Relaxed structures: LaGa3Al

One point defect at a time was put into LaGa3Al: La-on-Al antisite; Al interstitial. The perfect cell has 25 atoms. Its lattice was held, and the atoms relaxed.

LaGa3Al (I4mm), relaxed in PBEsol:
{"group": "I4mm", "cell": {"a": 4.479, "c": 10.068}, "sites": [["Al", "2a", 0, 0, 0.6293], ["Ga", "2a", 0, 0, 0.3833], ["Ga", "4b", 0, 0.5, 0.2546], ["La", "2a", 0, 0, 0.0015]]}

A neutral La-on-Al antisite in LaGa3Al (I4mm), 25-atom cell, relaxed in r2SCAN:
{"group": "I4", "cell": {"a": 10.102, "c": 10.143}, "sites": [["Al", "8c", 0.0694, 0.7092, 0.4858], ["Ga", "2a", 0, 0, 0.1914], ["Ga", "4b", 0, 0.5, 0.3498], ["Ga", "8c", 0.0871, 0.7115, 0.7332], ["Ga", "8c", 0.1118, 0.1873, 0.3386], ["Ga", "8c", 0.1321, 0.2447, 0.8548], ["La", "2a", 0, 0, 0.573], ["La", "2a", 0, 0, 0.8833], ["La", "8c", 0.0848, 0.7009, 0.0967]]}

A neutral La-on-Al antisite in LaGa3Al (I4mm), 25-atom cell, relaxed in PBEsol:
{"group": "I4", "cell": {"a": 10.015, "c": 10.068}, "sites": [["Al", "8c", 0.0675, 0.7096, 0.4883], ["Ga", "2a", 0, 0, 0.1825], ["Ga", "4b", 0, 0.5, 0.3487], ["Ga", "8c", 0.0898, 0.7125, 0.7348], ["Ga", "8c", 0.1104, 0.1841, 0.337], ["Ga", "8c", 0.1305, 0.2465, 0.8565], ["La", "2a", 0, 0, 0.5771], ["La", "2a", 0, 0, 0.8792], ["La", "8c", 0.0861, 0.7017, 0.0953]]}

A neutral Al interstitial in LaGa3Al (I4mm), 25-atom cell, relaxed in r2SCAN:
26
Lattice="2.2589 -6.7766 -5.0717 -2.2589 6.7766 -5.0717 6.7766 2.2589 -5.0717" pbc="T T T"
Ga 6.777 -0.004 -12.664
Ga 4.514 2.208 -12.597
La 3.959 -0.023 -10.124
Al 6.777 -0.004 -10.088
La 4.516 4.521 -10.143
La 4.52 9.024 -10.143
Al 2.243 -2.289 -8.804
Al 6.807 -2.32 -8.808
Al 2.259 2.254 -8.768
Al 6.746 2.311 -8.808
Al 2.275 6.798 -8.804
Ga 4.561 -2.262 -7.639
Ga 4.508 2.195 -7.574
Ga 0.01 2.314 -7.574
Ga 2.205 -0.019 -7.498
Ga 6.777 -0.004 -7.515
Ga 2.313 4.528 -7.498
Ga 4.518 -4.522 -6.276
Ga 4.53 0.014 -6.261
Ga -0.012 4.494 -6.261
Ga -0.02 0.071 -6.242
Ga 4.538 4.438 -6.242
La 2.818 -2.244 -5.052
La 2.259 2.254 -5.057
Ga 2.216 -0.006 -2.567
Ga 0.004 2.301 -2.454

A neutral Al interstitial in LaGa3Al (I4mm), 25-atom cell, relaxed in PBEsol:
26
Lattice="2.2394 -6.7182 -5.0342 -2.2394 6.7182 -5.0342 6.7182 2.2394 -5.0342" pbc="T T T"
Ga 6.718 -0.004 -12.577
Ga 4.478 2.177 -12.491
La 0.011 -0.013 -10.058
La 4.468 4.483 -10.058
La 3.923 -0.021 -10.045
Al 6.718 -0.005 -10.02
Al 2.227 -2.267 -8.75
Al 2.252 6.737 -8.75
Al 6.752 -2.321 -8.748
Al 2.239 2.235 -8.719
Al 6.685 2.312 -8.748
Ga 4.523 -2.237 -7.582
Ga 6.718 -0.004 -7.452
Ga 4.468 2.158 -7.522
Ga 0.011 2.313 -7.522
Ga 2.192 -0.022 -7.437
Ga 2.287 4.492 -7.437
Ga 4.479 -4.483 -6.231
Ga 4.49 0.006 -6.213
Ga -0.016 0.097 -6.203
Ga 4.495 4.373 -6.203
Ga -0.011 4.465 -6.213
La 2.795 -2.227 -5.011
La 2.239 2.235 -5.01
Ga 2.195 -0.011 -2.548
Ga 0 2.293 -2.423
